Relaxed structures: Y2O3

In Y2O3, every Y atom was replaced by Sc, Ga, In or La. Each began in the structure of Y2O3, and the atoms and the lattice relaxed within its symmetry.

Sc2O3 (P-3m1), relaxed in r2SCAN (VASP):
{"group": "P-3m1", "cell": {"a": 3.376, "c": 5.613}, "sites": [["O", "1a", 0, 0, 0], ["O", "2d", "1/3", "2/3", 0.6477], ["Sc", "2d", "1/3", "2/3", 0.2486]]}

Ga2O3 (P-3m1), unstable to distortion according to a learned potential, relaxed in r2SCAN (VASP):
{"group": "P-3m1", "cell": {"a": 3.003, "c": 6.802}, "sites": [["Ga", "2d", "1/3", "2/3", 0.2053], ["O", "1a", 0, 0, 0], ["O", "2d", "1/3", "2/3", 0.6896]]}

Ga2O3 (P-3m1), unstable to distortion according to a learned potential, relaxed in PBE (Quantum ESPRESSO) (doubtful: it relaxed to a cell whose proportions differ from the given one's by over 8%):
{"group": "P-3m1", "cell": {"a": 3.024, "c": 7.479}, "sites": [["Ga", "2d", "1/3", "2/3", 0.189], ["O", "1a", 0, 0, 0], ["O", "2d", "1/3", "2/3", 0.7123]]}

In2O3 (P-3m1), unstable to distortion according to a learned potential, relaxed in r2SCAN (VASP):
{"group": "P-3m1", "cell": {"a": 3.43, "c": 6.092}, "sites": [["In", "2d", "1/3", "2/3", 0.2376], ["O", "1a", 0, 0, 0], ["O", "2d", "1/3", "2/3", 0.6541]]}

In2O3 (P-3m1), held on the lattice of Y2O3, relaxed in r2SCAN (VASP):
{"group": "P-3m1", "cell": {"a": 3.656, "c": 5.848}, "sites": [["In", "2d", "1/3", "2/3", 0.2482], ["O", "1a", 0, 0, 0], ["O", "2d", "1/3", "2/3", 0.6557]]}

In2O3 (P-3m1), held on the lattice of Y2O3, relaxed in PBE (Quantum ESPRESSO):
{"group": "P-3m1", "cell": {"a": 3.668, "c": 5.897}, "sites": [["In", "2d", "1/3", "2/3", 0.2469], ["O", "1a", 0, 0, 0], ["O", "2d", "1/3", "2/3", 0.6552]]}
